Relaxed structures: InGeGaTe3

In InGeGaTe3, every Ga atom was replaced by Al or Sb. Each began in the structure of InGeGaTe3, and the atoms and the lattice relaxed within its symmetry.

InGeGaTe3 (P3m1), relaxed in r2SCAN (our DFT code):
{"group": "P3m1", "cell": {"a": 4.29, "c": 10.411}, "sites": [["Ga", "1a", 0, 0, 0.6643], ["Ge", "1c", "2/3", "1/3", 0.3453], ["In", "1b", "1/3", "2/3", 0.9998], ["Te", "1a", 0, 0, 0.167], ["Te", "1b", "1/3", "2/3", 0.4935], ["Te", "1c", "2/3", "1/3", 0.8302]]}

InGeGaTe3 (P3m1), relaxed in vdW-DF3-opt1 (Quantum ESPRESSO):
{"group": "P3m1", "cell": {"a": 4.268, "c": 10.305}, "sites": [["Ga", "1a", 0, 0, 0.6629], ["Ge", "1c", "2/3", "1/3", 0.3426], ["In", "1b", "1/3", "2/3", 0.9985], ["Te", "1a", 0, 0, 0.1724], ["Te", "1b", "1/3", "2/3", 0.4964], ["Te", "1c", "2/3", "1/3", 0.8272]]}

InGeGaTe3 (P3m1), relaxed in LDA (CP2K):
{"group": "P3m1", "cell": {"a": 4.212, "c": 10.221}, "sites": [["Ga", "1a", 0, 0, 0.663], ["Ge", "1c", "2/3", "1/3", 0.3417], ["In", "1b", "1/3", "2/3", 0.9983], ["Te", "1a", 0, 0, 0.1734], ["Te", "1b", "1/3", "2/3", 0.4986], ["Te", "1c", "2/3", "1/3", 0.825]]}

InGeAlTe3 (P3m1), relaxed in PBEsol (our DFT code):
{"group": "P3m1", "cell": {"a": 4.153, "c": 10.773}, "sites": [["Al", "1a", 0, 0, 0.6574], ["Ge", "1c", "2/3", "1/3", 0.3364], ["In", "1b", "1/3", "2/3", 0.9983], ["Te", "1a", 0, 0, 0.1931], ["Te", "1b", "1/3", "2/3", 0.515], ["Te", "1c", "2/3", "1/3", 0.7998]]}

InGeAlTe3 (P3m1), relaxed in vdW-DF3-opt1 (Quantum ESPRESSO):
{"group": "P3m1", "cell": {"a": 4.173, "c": 10.891}, "sites": [["Al", "1a", 0, 0, 0.6575], ["Ge", "1c", "2/3", "1/3", 0.3351], ["In", "1b", "1/3", "2/3", 0.9975], ["Te", "1a", 0, 0, 0.1933], ["Te", "1b", "1/3", "2/3", 0.5167], ["Te", "1c", "2/3", "1/3", 0.7998]]}

InGeAlTe3 (P3m1), relaxed in LAK (VASP) (doubtful: it relaxed to a cell whose proportions differ from the given one's by over 8%):
{"group": "P3m1", "cell": {"a": 4.153, "c": 13.344}, "sites": [["Al", "1a", 0, 0, 0.6578], ["Ge", "1c", "2/3", "1/3", 0.3282], ["In", "1b", "1/3", "2/3", 0.9537], ["Te", "1a", 0, 0, 0.2166], ["Te", "1b", "1/3", "2/3", 0.5539], ["Te", "1c", "2/3", "1/3", 0.7898]]}

InGeAlTe3 (P3m1), relaxed in LDA (CP2K):
{"group": "P3m1", "cell": {"a": 4.14, "c": 10.673}, "sites": [["Al", "1a", 0, 0, 0.6585], ["Ge", "1c", "2/3", "1/3", 0.3343], ["In", "1b", "1/3", "2/3", 0.9975], ["Te", "1a", 0, 0, 0.1904], ["Te", "1b", "1/3", "2/3", 0.5163], ["Te", "1c", "2/3", "1/3", 0.8029]]}

InGeSbTe3 (P3m1), relaxed in PBEsol (our DFT code):
{"group": "P3m1", "cell": {"a": 4.319, "c": 10.802}, "sites": [["Ge", "1c", "2/3", "1/3", 0.3287], ["In", "1b", "1/3", "2/3", 0.007], ["Sb", "1a", 0, 0, 0.6583], ["Te", "1a", 0, 0, 0.1892], ["Te", "1b", "1/3", "2/3", 0.4915], ["Te", "1c", "2/3", "1/3", 0.8253]]}

InGeSbTe3 (P3m1), relaxed in vdW-DF3-opt1 (Quantum ESPRESSO):
{"group": "P3m1", "cell": {"a": 4.348, "c": 10.894}, "sites": [["Ge", "1c", "2/3", "1/3", 0.3273], ["In", "1b", "1/3", "2/3", 0.0061], ["Sb", "1a", 0, 0, 0.6583], ["Te", "1a", 0, 0, 0.1898], ["Te", "1b", "1/3", "2/3", 0.4932], ["Te", "1c", "2/3", "1/3", 0.8253]]}

InGeSbTe3 (P3m1), relaxed in LAK (VASP) (doubtful: it relaxed to a cell whose proportions differ from the given one's by over 8%):
{"group": "P3m1", "cell": {"a": 4.425, "c": 12.553}, "sites": [["Ge", "1c", "2/3", "1/3", 0.3209], ["In", "1b", "1/3", "2/3", 0.9714], ["Sb", "1a", 0, 0, 0.6559], ["Te", "1a", 0, 0, 0.2121], ["Te", "1b", "1/3", "2/3", 0.5225], ["Te", "1c", "2/3", "1/3", 0.8172]]}

InGeSbTe3 (P3m1), relaxed in LDA (CP2K):
{"group": "P3m1", "cell": {"a": 4.306, "c": 10.721}, "sites": [["Ge", "1c", "2/3", "1/3", 0.3272], ["In", "1b", "1/3", "2/3", 0.0066], ["Sb", "1a", 0, 0, 0.6596], ["Te", "1a", 0, 0, 0.1866], ["Te", "1b", "1/3", "2/3", 0.4912], ["Te", "1c", "2/3", "1/3", 0.8288]]}

InGeSbTe3 (P3m1), held on the lattice of InGeGaTe3, relaxed in r2SCAN (our DFT code):
{"group": "P3m1", "cell": {"a": 4.291, "c": 10.41}, "sites": [["Ge", "1c", "2/3", "1/3", 0.3294], ["In", "1b", "1/3", "2/3", 0.008], ["Sb", "1a", 0, 0, 0.6602], ["Te", "1a", 0, 0, 0.183], ["Te", "1b", "1/3", "2/3", 0.4883], ["Te", "1c", "2/3", "1/3", 0.8311]]}

InGeSbTe3 (P3m1), held on the lattice of InGeGaTe3, relaxed in PBEsol (our DFT code):
{"group": "P3m1", "cell": {"a": 4.238, "c": 10.224}, "sites": [["Ge", "1c", "2/3", "1/3", 0.33], ["In", "1b", "1/3", "2/3", 0.0088], ["Sb", "1a", 0, 0, 0.6601], ["Te", "1a", 0, 0, 0.183], ["Te", "1b", "1/3", "2/3", 0.486], ["Te", "1c", "2/3", "1/3", 0.8321]]}

InGeSbTe3 (P3m1), held on the lattice of InGeGaTe3, relaxed in vdW-DF3-opt1 (Quantum ESPRESSO):
{"group": "P3m1", "cell": {"a": 4.269, "c": 10.302}, "sites": [["Ge", "1c", "2/3", "1/3", 0.3291], ["In", "1b", "1/3", "2/3", 0.0085], ["Sb", "1a", 0, 0, 0.6605], ["Te", "1a", 0, 0, 0.1828], ["Te", "1b", "1/3", "2/3", 0.4869], ["Te", "1c", "2/3", "1/3", 0.8321]]}

InGeSbTe3 (P3m1), held on the lattice of InGeGaTe3, relaxed in LAK (VASP) (doubtful: it relaxed to a cell whose proportions differ from the given one's by over 8%):
{"group": "P3m1", "cell": {"a": 4.351, "c": 11.826}, "sites": [["Ge", "1c", "2/3", "1/3", 0.3216], ["In", "1b", "1/3", "2/3", 0.9869], ["Sb", "1a", 0, 0, 0.6549], ["Te", "1a", 0, 0, 0.2029], ["Te", "1b", "1/3", "2/3", 0.5097], ["Te", "1c", "2/3", "1/3", 0.824]]}

InGeSbTe3 (P3m1), held on the lattice of InGeGaTe3, relaxed in LDA (CP2K):
{"group": "P3m1", "cell": {"a": 4.213, "c": 10.217}, "sites": [["Ge", "1c", "2/3", "1/3", 0.3293], ["In", "1b", "1/3", "2/3", 0.0088], ["Sb", "1a", 0, 0, 0.6612], ["Te", "1a", 0, 0, 0.181], ["Te", "1b", "1/3", "2/3", 0.4856], ["Te", "1c", "2/3", "1/3", 0.8341]]}
